Relaxed structures: SrPtO3

In SrPtO3, every Pt atom was replaced by Ru, Rh, Hf or Ir. Each began in the structure of SrPtO3, and the atoms and the lattice relaxed within its symmetry.

SrPtO3 (Imma), relaxed in r2SCAN:
{"group": "Imma", "cell": {"a": 5.504, "b": 7.897, "c": 5.76}, "sites": [["O", "4e", 0, 0.25, 0.9103], ["O", "8g", 0.25, 0.0556, 0.25], ["Pt", "4a", 0, 0, 0], ["Sr", "4e", 0, 0.25, 0.4949]]}

SrPtO3 (Imma), relaxed in r2SCAN+D3(BJ)-ATM:
{"group": "Imma", "cell": {"a": 5.489, "b": 7.875, "c": 5.754}, "sites": [["O", "4e", 0, 0.25, 0.91], ["O", "8g", 0.25, 0.0557, 0.25], ["Pt", "4a", 0, 0, 0], ["Sr", "4e", 0, 0.25, 0.4951]]}

SrPtO3 (Imma), relaxed in r2SCAN0:
{"group": "Imma", "cell": {"a": 5.462, "b": 7.821, "c": 5.68}, "sites": [["O", "4e", 0, 0.25, 0.9138], ["O", "8g", 0.25, 0.0525, 0.25], ["Pt", "4a", 0, 0, 0], ["Sr", "4e", 0, 0.25, 0.4947]]}

SrRuO3 (Imma), spin-polarized, relaxed in r2SCAN+D3(BJ)-ATM:
{"group": "Imma", "cell": {"a": 5.515, "b": 7.797, "c": 5.612}, "sites": [["O", "4e", 0, 0.25, 0.9371], ["O", "8g", 0.25, 0.0343, 0.25], ["Ru", "4a", 0, 0, 0], ["Sr", "4e", 0, 0.25, 0.4966]]}

SrRuO3 (Imma), spin-polarized, relaxed in HSE06:
{"group": "Imma", "cell": {"a": 5.512, "b": 7.767, "c": 5.585}, "sites": [["O", "4e", 0, 0.25, 0.943], ["O", "8g", 0.25, 0.0311, 0.25], ["Ru", "4a", 0, 0, 0], ["Sr", "4e", 0, 0.25, 0.4972]]}

SrRhO3 (Imma), spin-polarized, relaxed in r2SCAN+D3(BJ)-ATM:
{"group": "Imma", "cell": {"a": 5.484, "b": 7.814, "c": 5.625}, "sites": [["O", "4e", 0, 0.25, 0.922], ["O", "8g", 0.25, 0.0448, 0.25], ["Rh", "4a", 0, 0, 0], ["Sr", "4e", 0, 0.25, 0.494]]}

SrRhO3 (Imma), spin-polarized, relaxed in HSE06:
{"group": "Imma", "cell": {"a": 5.456, "b": 7.865, "c": 5.567}, "sites": [["O", "4e", 0, 0.25, 0.0746], ["O", "8g", 0.25, 0.0433, 0.75], ["Rh", "4a", 0, 0, 0], ["Sr", "4e", 0, 0.25, 0.5067]]}

SrHfO3 (Imma), relaxed in r2SCAN (doubtful: two programs disagree under PBEsol):
{"group": "Imma", "cell": {"a": 5.791, "b": 8.136, "c": 5.809}, "sites": [["Hf", "4a", 0, 0, 0], ["O", "4e", 0, 0.25, 0.9236], ["O", "8g", 0.25, 0.0415, 0.25], ["Sr", "4e", 0, 0.25, 0.4912]]}

SrHfO3 (Imma), relaxed in r2SCAN+D3(BJ)-ATM:
{"group": "Imma", "cell": {"a": 5.778, "b": 8.118, "c": 5.8}, "sites": [["Hf", "4a", 0, 0, 0], ["O", "4e", 0, 0.25, 0.9228], ["O", "8g", 0.25, 0.0419, 0.25], ["Sr", "4e", 0, 0.25, 0.4912]]}

SrHfO3 (Imma), relaxed in r2SCAN0:
{"group": "Imma", "cell": {"a": 5.769, "b": 8.106, "c": 5.786}, "sites": [["Hf", "4a", 0, 0, 0], ["O", "4e", 0, 0.25, 0.924], ["O", "8g", 0.25, 0.0413, 0.25], ["Sr", "4e", 0, 0.25, 0.4913]]}

SrHfO3 (Imma), relaxed in HSE06:
{"group": "Imma", "cell": {"a": 5.794, "b": 8.138, "c": 5.803}, "sites": [["Hf", "4a", 0, 0, 0], ["O", "4e", 0, 0.25, 0.9226], ["O", "8g", 0.25, 0.0421, 0.25], ["Sr", "4e", 0, 0.25, 0.4905]]}

SrIrO3 (Imma), relaxed in r2SCAN:
{"group": "Imma", "cell": {"a": 5.508, "b": 7.874, "c": 5.659}, "sites": [["Ir", "4a", 0, 0, 0], ["O", "4e", 0, 0.25, 0.9178], ["O", "8g", 0.25, 0.0485, 0.25], ["Sr", "4e", 0, 0.25, 0.4929]]}

SrIrO3 (Imma), relaxed in r2SCAN+D3(BJ)-ATM:
{"group": "Imma", "cell": {"a": 5.495, "b": 7.856, "c": 5.652}, "sites": [["Ir", "4a", 0, 0, 0], ["O", "4e", 0, 0.25, 0.9176], ["O", "8g", 0.25, 0.0486, 0.25], ["Sr", "4e", 0, 0.25, 0.4931]]}

SrIrO3 (Imma), relaxed in HSE06:
{"group": "Imma", "cell": {"a": 5.424, "b": 8.093, "c": 5.533}, "sites": [["Ir", "4a", 0, 0, 0], ["O", "4e", 0, 0.25, 0.9218], ["O", "8g", 0.25, 0.0476, 0.25], ["Sr", "4e", 0, 0.25, 0.4937]]}

SrHfO3 (Imma), held on the lattice of SrPtO3, relaxed in r2SCAN:
{"group": "Imma", "cell": {"a": 5.504, "b": 7.895, "c": 5.761}, "sites": [["Hf", "4a", 0, 0, 0], ["O", "4e", 0, 0.25, 0.9127], ["O", "8g", 0.25, 0.0478, 0.25], ["Sr", "4e", 0, 0.25, 0.4934]]}

SrHfO3 (Imma), held on the lattice of SrPtO3, relaxed in PBEsol:
{"group": "Imma", "cell": {"a": 5.468, "b": 7.857, "c": 5.749}, "sites": [["Hf", "4a", 0, 0, 0], ["O", "4e", 0, 0.25, 0.9086], ["O", "8g", 0.25, 0.0505, 0.25], ["Sr", "4e", 0, 0.25, 0.4925]]}

SrHfO3 (Imma), held on the lattice of SrPtO3, relaxed in r2SCAN+D3(BJ)-ATM:
{"group": "Imma", "cell": {"a": 5.488, "b": 7.876, "c": 5.753}, "sites": [["Hf", "4a", 0, 0, 0], ["O", "4e", 0, 0.25, 0.912], ["O", "8g", 0.25, 0.0482, 0.25], ["Sr", "4e", 0, 0.25, 0.4935]]}

SrHfO3 (Imma), held on the lattice of SrPtO3, relaxed in HSE06:
{"group": "Imma", "cell": {"a": 5.491, "b": 7.862, "c": 5.7}, "sites": [["Hf", "4a", 0, 0, 0], ["O", "4e", 0, 0.25, 0.9105], ["O", "8g", 0.25, 0.0494, 0.25], ["Sr", "4e", 0, 0.25, 0.4922]]}
